Relaxed structures: HfMn4Zn

Superlattices of HfMn4Zn and HfCo4Zn were built with (001) interfaces. Each has n planes of Mn and then n of Co, and n was varied. Each stands free: its atoms and lattice relaxed, so the two kinds of layer share one in-plane lattice. The two pure crystals are given unstrained, in the same structure.

HfMn4Zn (F-43m), relaxed in PBEsol:
{"group": "F-43m", "cell": {"a": 6.701}, "sites": [["Hf", "4a", 0, 0, 0], ["Mn", "16e", 0.1237, 0.1237, 0.6237], ["Zn", "4c", 0.25, 0.25, 0.25]]}

HfMn4Zn (F-43m), relaxed in HSE03 (doubtful: a missing or small moment may come from starting with too little spin, or none):
{"group": "F-43m", "cell": {"a": 6.723}, "sites": [["Hf", "4a", 0, 0, 0], ["Mn", "16e", 0.1261, 0.1261, 0.6261], ["Zn", "4c", 0.25, 0.25, 0.25]]}

HfMn2Co2Zn (Imm2), 1 + 1 superlattice, spin-polarized, not the ground state, relaxed in r2SCAN (doubtful):
{"group": "Imm2", "cell": {"a": 4.859, "b": 5.091, "c": 6.719}, "sites": [["Co", "4c", 0.2472, 0.5, 0.1251], ["Hf", "2a", 0, 0, 0.9954], ["Mn", "4d", 0, 0.2483, 0.3757], ["Zn", "2b", 0, 0.5, 0.753]]}

HfMn2Co2Zn (P-4m2), 2 + 2 superlattice, spin-polarized, relaxed in r2SCAN (doubtful):
{"group": "P-4m2", "cell": {"a": 4.937, "c": 6.84}, "sites": [["Co", "4j", 0, 0.2533, 0.3806], ["Hf", "1a", 0, 0, 0], ["Hf", "1c", 0.5, 0.5, 0.5], ["Mn", "4k", 0.2495, 0.5, 0.1372], ["Zn", "2g", 0, 0.5, 0.7482]]}

HfMn2Co2Zn (P-4m2), 2 + 2 superlattice, spin-polarized, relaxed in HSE03 (doubtful):
{"group": "P-4m2", "cell": {"a": 5.081, "c": 7.079}, "sites": [["Co", "4j", 0, 0.262, 0.3795], ["Hf", "1a", 0, 0, 0], ["Hf", "1c", 0.5, 0.5, 0.5], ["Mn", "4k", 0.2493, 0.5, 0.1381], ["Zn", "2g", 0, 0.5, 0.7483]]}

HfCo4Zn (F-43m), spin-polarized, relaxed in r2SCAN (doubtful):
{"group": "F-43m", "cell": {"a": 6.749}, "sites": [["Co", "16e", 0.1253, 0.1253, 0.6253], ["Hf", "4a", 0, 0, 0], ["Zn", "4c", 0.25, 0.25, 0.25]]}

HfCo4Zn (F-43m), spin-polarized, relaxed in HSE03 (doubtful):
{"group": "F-43m", "cell": {"a": 6.896}, "sites": [["Co", "16e", 0.1281, 0.1281, 0.6281], ["Hf", "4a", 0, 0, 0], ["Zn", "4c", 0.25, 0.25, 0.25]]}

HfCo4Zn (F-43m), spin-polarized, relaxed in HSE06 (doubtful):
{"group": "F-43m", "cell": {"a": 6.898}, "sites": [["Co", "16e", 0.1282, 0.1282, 0.6282], ["Hf", "4a", 0, 0, 0], ["Zn", "4c", 0.25, 0.25, 0.25]]}
